Relaxed structures: InAlN2

In InAlN2, every In atom was replaced by B or Ga. Each began in the structure of InAlN2, and the atoms and the lattice relaxed within its symmetry.

GaAlN2 (P3m1), held on the lattice of InAlN2, relaxed in PBEsol (VASP):
{"group": "P3m1", "cell": {"a": 3.307, "c": 5.449}, "sites": [["Al", "1a", 0, 0, 0.5007], ["Ga", "1c", "2/3", "1/3", 0.0013], ["N", "1a", 0, 0, 0.8714], ["N", "1c", "2/3", "1/3", 0.3866]]}
